Relaxed structures: Sn2Si5Ge

A uniaxial stress strained Sn2Si5Ge along [11-20]. Positive strain is tensile. Indices refer to the conventional cell of the ordered crystal (P3m1). The atoms and the rest of the lattice relaxed, so that the only stress is the imposed one.

Sn2Si5Ge (P3m1), -1% uniaxial strain along [11-20], relaxed in r2SCAN (VASP):
{"group": "Cm", "cell": {"a": 7.046, "b": 4.016, "c": 13.4, "beta": 90.01}, "sites": [["Ge", "2a", 0.4999, 0.5, 0.399], ["Si", "2a", 0.0002, 0, 0.1097], ["Si", "2a", 0.0005, 0, 0.5776], ["Si", "2a", 0.1676, 0.5, 0.3413], ["Si", "2a", 0.1678, 0.5, 0.1636], ["Si", "2a", 0.3317, 0, 0.8433], ["Sn", "2a", 0.0001, 0, 0.9157], ["Sn", "2a", 0.3322, 0, 0.6499]]}

Sn2Si5Ge (P3m1), -1% uniaxial strain along [11-20], relaxed in PBE (GPAW):
{"group": "Cm", "cell": {"a": 7.112, "b": 4.051, "c": 13.504, "beta": 90.01}, "sites": [["Ge", "2a", 0.5, 0.5, 0.3983], ["Si", "2a", 0.0002, 0, 0.1102], ["Si", "2a", 0.0006, 0, 0.5777], ["Si", "2a", 0.1679, 0.5, 0.3407], ["Si", "2a", 0.1679, 0.5, 0.1633], ["Si", "2a", 0.3315, 0, 0.8436], ["Sn", "2a", 0, 0, 0.9162], ["Sn", "2a", 0.332, 0, 0.6501]]}

Sn2Si5Ge (P3m1), -0.5% uniaxial strain along [11-20], relaxed in r2SCAN (VASP):
{"group": "Cm", "cell": {"a": 7.036, "b": 4.036, "c": 13.392, "beta": 90.01}, "sites": [["Ge", "2a", 0.5, 0.5, 0.399], ["Si", "2a", 0.0001, 0, 0.1097], ["Si", "2a", 0.0003, 0, 0.5777], ["Si", "2a", 0.1672, 0.5, 0.3414], ["Si", "2a", 0.1672, 0.5, 0.1635], ["Si", "2a", 0.3325, 0, 0.8434], ["Sn", "2a", 0, 0, 0.9156], ["Sn", "2a", 0.3327, 0, 0.6498]]}

Sn2Si5Ge (P3m1), -0.5% uniaxial strain along [11-20], relaxed in PBE (GPAW):
{"group": "Cm", "cell": {"a": 7.102, "b": 4.071, "c": 13.495, "beta": 90.01}, "sites": [["Ge", "2a", 0, 0, 0.3984], ["Si", "2a", 0.0001, 0, 0.1101], ["Si", "2a", 0.0003, 0, 0.5778], ["Si", "2a", 0.1673, 0.5, 0.3408], ["Si", "2a", 0.1673, 0.5, 0.1633], ["Si", "2a", 0.3323, 0, 0.8437], ["Sn", "2a", 0, 0, 0.916], ["Sn", "2a", 0.3326, 0, 0.6499]]}

Sn2Si5Ge (P3m1), +0.5% uniaxial strain along [11-20], relaxed in r2SCAN (VASP):
{"group": "Cm", "cell": {"a": 7.017, "b": 4.077, "c": 13.374, "beta": 90.01}, "sites": [["Ge", "2a", 0.5, 0.5, 0.399], ["Si", "2a", 0.0001, 0, 0.1097], ["Si", "2a", 0.0002, 0, 0.578], ["Si", "2a", 0.1658, 0.5, 0.8436], ["Si", "2a", 0.3338, 0, 0.3415], ["Si", "2a", 0.3339, 0, 0.1634], ["Sn", "2a", 0, 0, 0.9153], ["Sn", "2a", 0.1661, 0.5, 0.6496]]}

Sn2Si5Ge (P3m1), +0.5% uniaxial strain along [11-20], relaxed in PBE (GPAW):
{"group": "Cm", "cell": {"a": 7.079, "b": 4.112, "c": 13.478, "beta": 90.0}, "sites": [["Ge", "2a", 0, 0, 0.3983], ["Si", "2a", 0.0001, 0, 0.1101], ["Si", "2a", 0.0002, 0, 0.5781], ["Si", "2a", 0.1658, 0.5, 0.8439], ["Si", "2a", 0.3339, 0, 0.341], ["Si", "2a", 0.3339, 0, 0.1631], ["Sn", "2a", 0.1661, 0.5, 0.6497], ["Sn", "2a", 0.5, 0.5, 0.9157]]}

Sn2Si5Ge (P3m1), +1% uniaxial strain along [11-20], relaxed in r2SCAN (VASP):
{"group": "Cm", "cell": {"a": 7.007, "b": 4.097, "c": 13.365, "beta": 90.01}, "sites": [["Ge", "2a", 0.5, 0.5, 0.3989], ["Si", "2a", 0.0003, 0, 0.1098], ["Si", "2a", 0.0005, 0, 0.5781], ["Si", "2a", 0.165, 0.5, 0.8437], ["Si", "2a", 0.3344, 0, 0.3416], ["Si", "2a", 0.3345, 0, 0.1633], ["Sn", "2a", 0, 0, 0.9152], ["Sn", "2a", 0.1655, 0.5, 0.6495]]}

Sn2Si5Ge (P3m1), +1% uniaxial strain along [11-20], relaxed in PBE (GPAW):
{"group": "Cm", "cell": {"a": 7.068, "b": 4.133, "c": 13.469, "beta": 90.01}, "sites": [["Ge", "2a", 0, 0, 0.3983], ["Si", "2a", 0.0002, 0, 0.1102], ["Si", "2a", 0.0005, 0, 0.5782], ["Si", "2a", 0.1649, 0.5, 0.844], ["Si", "2a", 0.3345, 0, 0.3411], ["Si", "2a", 0.3345, 0, 0.1631], ["Sn", "2a", 0.1654, 0.5, 0.6496], ["Sn", "2a", 0.5, 0.5, 0.9156]]}

Sn2Si5Ge (P3m1), +1% uniaxial strain along [11-20], other dimensions held, relaxed in r2SCAN (VASP):
{"group": "Cm", "cell": {"a": 7.026, "b": 4.097, "c": 13.384, "beta": 90.0}, "sites": [["Ge", "2a", 0, 0, 0.601], ["Si", "2a", 0.0002, 0, 0.8903], ["Si", "2a", 0.0004, 0, 0.4219], ["Si", "2a", 0.1654, 0.5, 0.1563], ["Si", "2a", 0.3341, 0, 0.6584], ["Si", "2a", 0.3342, 0, 0.8366], ["Sn", "2a", 0.1657, 0.5, 0.3506], ["Sn", "2a", 0.5, 0.5, 0.0849]]}

Sn2Si5Ge (P3m1), +1% uniaxial strain along [11-20], other dimensions held, relaxed in PBE (GPAW):
{"group": "Cm", "cell": {"a": 7.087, "b": 4.133, "c": 13.497, "beta": 90.0}, "sites": [["Ge", "2a", 0, 0, 0.6016], ["Si", "2a", 0.0002, 0, 0.8899], ["Si", "2a", 0.0004, 0, 0.4218], ["Si", "2a", 0.1653, 0.5, 0.1561], ["Si", "2a", 0.3342, 0, 0.6589], ["Si", "2a", 0.3343, 0, 0.8369], ["Sn", "2a", 0.1657, 0.5, 0.3504], ["Sn", "2a", 0.5, 0.5, 0.0845]]}
